Tetragonal ZrPd5Zn from first principles

ZrPd5Zn was modelled from ZrPd5Ga (P4/mmm) by replacing Ga by Zn.

The geometry is from r2SCAN (500 eV cutoff) under symmetry constraints. Values from the hybrid HSE06, PBEsol and the machine-learned potential MACE-MPA-0 follow a separate relaxation.

Computing times, on virtual CPUs of a shared AMD EPYC server
Method | k-points | One run
r2SCAN | 9×9×5 | 40 s on 1 CPU
PBEsol | 9×9×5 | 33 s on 1 CPU
HSE06 | 7×7×4 | 34 s on 4 CPUs
MACE-MPA-0 | n/a | under 1 s on 1 CPU
One run is the wall time to compute the 7-atom cell from scratch, at fixed geometry with those k-points, plus any analysis of its bands, orbitals and charges, which differs between methods.

HSE06 tends to make a metal's bands too wide and its moments too large, so a GGA is often nearer to measurement. The density of states is a broadened average over interpolated bands, and can be 20% or more from the value at the Fermi level itself.

Formation energy (eV/atom): r2SCAN gives −0.615, HSE06 gives −0.752, PBEsol gives −0.577, MACE-MPA-0 gives −0.573
Volume per atom (Å³): r2SCAN gives 16.15, HSE06 gives 16.21, PBEsol gives 15.81, MACE-MPA-0 gives 16.71
Bulk modulus (GPa): r2SCAN gives 154, HSE06 gives 145, PBEsol gives 162, MACE-MPA-0 gives 137
Density of states at E_F (states/eV per atom): r2SCAN gives 0.41, HSE06 gives 0.29, PBEsol gives 0.53
Shear modulus (GPa): r2SCAN gives 59, HSE06 gives 55, PBEsol gives 62, MACE-MPA-0 gives 49
Debye temperature from elasticity (K): r2SCAN gives 320, HSE06 gives 308, PBEsol gives 326, MACE-MPA-0 gives 294
Highest phonon at Γ (cm⁻¹): HSE06 gives 237, PBEsol gives 248, MACE-MPA-0 gives 219

It has no band gap in r2SCAN, and the states at the Fermi level are mainly Pd d, Zr d and Pd s. It has none in HSE06 either.

At 0 K, PBEsol finds no imaginary vibration at the zone centre.

The crystal is tetragonal (P4/mmm). Its primitive cell in POSCAR format:
ZrPd5Zn
1.0
0 2.857 -2.857
0 2.857 2.857
6.9247 0 0
Zn Zr Pd
1 1 5
Direct
0.5 0.5 0.5
0 0 0
0.5 0.5 0
0 0.5 0.2797
0 0.5 0.7203
0.5 0 0.2797
0.5 0 0.7203